Relaxed structures: SrCaH4

Films of SrCaH4 with (100) faces were cut to different thicknesses. Each has the bulk's composition, and bare surfaces. Indices refer to the conventional cell of the ordered crystal (Pmn21). The in-plane lattice was held at the bulk's, and all atoms relaxed.

The (100) surface of SrCaH4 (Pmn21), 3.7 Å film, relaxed in PBE (GPAW):
12
Lattice="6.1367 0 0 0 7.0327 0 0 0 14.865" pbc="T T F"
H 3.706 4.315 6.154
H 0.906 6.369 6.314
H 4.269 1.181 6.696
Sr 6.108 4.2 6.668
H 1.256 2.211 6.767
Ca 3.027 6.338 7.017
Ca 3.11 2.822 7.848
H 4.88 5.728 8.098
Sr 0.028 0.684 8.197
H 1.867 4.698 8.169
H 5.231 2.852 8.551
H 2.43 0.799 8.711

The (100) surface of SrCaH4 (Pmn21), 5.6 Å film, relaxed in PBE (GPAW):
18
Lattice="6.1367 0 0 0 7.0327 0 0 0 16.73" pbc="T T F"
H 3.776 4.475 5.916
H 0.829 6.273 6.181
Sr 6.107 4.07 6.458
Ca 3.027 6.437 6.628
H 4.308 1.279 6.775
H 1.388 2.195 6.862
H 2.39 0.446 8.365
Sr 0.034 0.707 8.365
Ca 3.076 2.649 8.365
H 5.294 3.061 8.365
H 1.785 4.775 8.365
H 4.661 5.714 8.365
H 1.388 2.195 9.868
H 4.308 1.279 9.955
Ca 3.027 6.437 10.102
Sr 6.107 4.07 10.272
H 0.829 6.273 10.549
H 3.776 4.475 10.814

The (100) surface of SrCaH4 (Pmn21), 7.5 Å film, relaxed in PBE (GPAW):
24
Lattice="6.1367 0 0 0 7.0327 0 0 0 18.595" pbc="T T F"
H 3.724 4.322 6.179
H 0.899 6.329 6.169
Sr 0.02 4.131 6.479
H 4.322 1.235 6.736
H 1.41 2.237 6.834
Ca 3.058 6.384 6.806
Ca 3.154 2.783 8.17
Sr 0.091 0.738 8.283
H 1.728 4.792 8.269
H 4.79 5.719 8.311
H 5.394 3.011 8.353
H 2.517 0.515 8.551
H 3.62 4.031 10.044
H 0.743 6.528 10.242
H 4.409 1.276 10.326
H 1.346 2.203 10.284
Sr 6.046 4.254 10.312
Ca 2.982 6.299 10.425
Ca 3.078 2.867 11.789
H 4.727 5.753 11.761
H 1.815 4.752 11.859
Sr 6.116 0.615 12.116
H 2.413 0.806 12.416
H 5.238 2.812 12.426

The (100) surface of SrCaH4 (Pmn21), 9.3 Å film, relaxed in PBE (GPAW):
30
Lattice="6.1367 0 0 0 7.0327 0 0 0 20.46" pbc="T T F"
H 3.758 4.435 6.013
H 0.842 6.318 6.177
Sr 6.132 4.1 6.444
Ca 3.028 6.421 6.722
H 4.295 1.266 6.761
H 1.41 2.237 6.881
Sr 0.054 0.736 8.29
Ca 3.108 2.715 8.342
H 5.343 3.028 8.335
H 1.761 4.796 8.278
H 4.691 5.729 8.357
H 2.459 0.489 8.491
H 4.422 1.222 10.23
H 1.404 2.264 10.23
H 3.58 4.002 10.23
Sr 6.044 4.258 10.23
Ca 2.997 6.241 10.23
H 0.72 6.481 10.23
H 2.459 0.489 11.969
Ca 3.108 2.715 12.118
H 5.343 3.028 12.125
H 4.691 5.729 12.103
Sr 0.054 0.736 12.17
H 1.761 4.796 12.182
H 1.41 2.237 13.579
H 4.295 1.266 13.699
Ca 3.028 6.421 13.738
Sr 6.132 4.1 14.016
H 0.842 6.318 14.283
H 3.758 4.435 14.447
